Relaxed structures: GaAlAsSb

A uniaxial stress strained GaAlAsSb along [1-100]. Positive strain is tensile. Indices refer to the conventional cell of the ordered crystal (P3m1). The atoms and the rest of the lattice relaxed, so that the only stress is the imposed one.

GaAlAsSb (P3m1), relaxed in PBE:
{"group": "P3m1", "cell": {"a": 4.229, "c": 20.729}, "sites": [["Al", "1a", 0, 0, 0.3379], ["Al", "1b", "1/3", "2/3", 0.5153], ["Al", "1c", "2/3", "1/3", 0.6716], ["As", "1a", 0, 0, 0.7077], ["As", "1b", "1/3", "2/3", 0.8654], ["As", "1c", "2/3", "1/3", 0.5514], ["Ga", "1a", 0, 0, 0.8286], ["Ga", "1b", "1/3", "2/3", 0.985], ["Ga", "1c", "2/3", "1/3", 0.1609], ["Sb", "1a", 0, 0, 0.2083], ["Sb", "1b", "1/3", "2/3", 0.3855], ["Sb", "1c", "2/3", "1/3", 0.0323]]}

GaAlAsSb (P3m1), -1% uniaxial strain along [1-100], relaxed in PBE:
{"group": "Cm", "cell": {"a": 7.251, "b": 4.245, "c": 20.759, "beta": 90.23}, "sites": [["Al", "2a", 0.1655, 0.5, 0.6622], ["Al", "2a", 0.3332, 0, 0.3284], ["Al", "2a", 0.4996, 0.5, 0.4847], ["As", "2a", 0.0009, 0, 0.1346], ["As", "2a", 0.1674, 0.5, 0.2922], ["As", "2a", 0.3338, 0, 0.4484], ["Ga", "2a", 0.1667, 0.5, 0.1715], ["Ga", "2a", 0.332, 0, 0.8392], ["Ga", "2a", 0.4991, 0.5, 0.0151], ["Sb", "2a", 0.0002, 0, 0.6143], ["Sb", "2a", 0.167, 0.5, 0.7916], ["Sb", "2a", 0.3345, 0, 0.9676]]}

GaAlAsSb (P3m1), -0.5% uniaxial strain along [1-100], relaxed in PBE:
{"group": "Cm", "cell": {"a": 7.288, "b": 4.239, "c": 20.743, "beta": 90.12}, "sites": [["Al", "2a", 0.166, 0.5, 0.6621], ["Al", "2a", 0.3333, 0, 0.3284], ["Al", "2a", 0.4998, 0.5, 0.4847], ["As", "2a", 0.0006, 0, 0.1346], ["As", "2a", 0.1671, 0.5, 0.2923], ["As", "2a", 0.3336, 0, 0.4485], ["Ga", "2a", 0.1667, 0.5, 0.1715], ["Ga", "2a", 0.3324, 0, 0.8391], ["Ga", "2a", 0.4994, 0.5, 0.0151], ["Sb", "2a", 0.0001, 0, 0.6144], ["Sb", "2a", 0.1669, 0.5, 0.7917], ["Sb", "2a", 0.3343, 0, 0.9677]]}

GaAlAsSb (P3m1), +0.5% uniaxial strain along [1-100], relaxed in PBE:
{"group": "Cm", "cell": {"a": 7.361, "b": 4.219, "c": 20.716, "beta": 90.12}, "sites": [["Al", "2a", 0.1666, 0.5, 0.3284], ["Al", "2a", 0.3327, 0, 0.662], ["Al", "2a", 0.4998, 0.5, 0.4847], ["As", "2a", 0.0006, 0, 0.1347], ["As", "2a", 0.1669, 0.5, 0.4486], ["As", "2a", 0.3337, 0, 0.2924], ["Ga", "2a", 0.1657, 0.5, 0.839], ["Ga", "2a", 0.3334, 0, 0.1714], ["Ga", "2a", 0.4994, 0.5, 0.0149], ["Sb", "2a", 0.0001, 0, 0.6145], ["Sb", "2a", 0.1676, 0.5, 0.9677], ["Sb", "2a", 0.3336, 0, 0.7917]]}

GaAlAsSb (P3m1), +1% uniaxial strain along [1-100], relaxed in PBE:
{"group": "Cm", "cell": {"a": 7.398, "b": 4.213, "c": 20.699, "beta": 90.21}, "sites": [["Al", "2a", 0.1666, 0.5, 0.3283], ["Al", "2a", 0.3322, 0, 0.6619], ["Al", "2a", 0.4997, 0.5, 0.4846], ["As", "2a", 0.0009, 0, 0.1347], ["As", "2a", 0.1671, 0.5, 0.4487], ["As", "2a", 0.334, 0, 0.2925], ["Ga", "2a", 0.1654, 0.5, 0.8389], ["Ga", "2a", 0.3334, 0, 0.1714], ["Ga", "2a", 0.4992, 0.5, 0.0148], ["Sb", "2a", 0.0002, 0, 0.6146], ["Sb", "2a", 0.1678, 0.5, 0.9678], ["Sb", "2a", 0.3337, 0, 0.7918]]}

GaAlAsSb (P3m1), +1% uniaxial strain along [1-100], other dimensions held, relaxed in PBE:
{"group": "Cm", "cell": {"a": 7.398, "b": 4.229, "c": 20.729, "beta": 90.0}, "sites": [["Al", "2a", 0.1665, 0.5, 0.3284], ["Al", "2a", 0.3323, 0, 0.6619], ["Al", "2a", 0.4995, 0.5, 0.4847], ["As", "2a", 0.0008, 0, 0.1346], ["As", "2a", 0.1668, 0.5, 0.4487], ["As", "2a", 0.3338, 0, 0.2924], ["Ga", "2a", 0.1656, 0.5, 0.8389], ["Ga", "2a", 0.3334, 0, 0.1714], ["Ga", "2a", 0.4994, 0.5, 0.0148], ["Sb", "2a", 0.0001, 0, 0.6147], ["Sb", "2a", 0.1679, 0.5, 0.9678], ["Sb", "2a", 0.3338, 0, 0.7918]]}
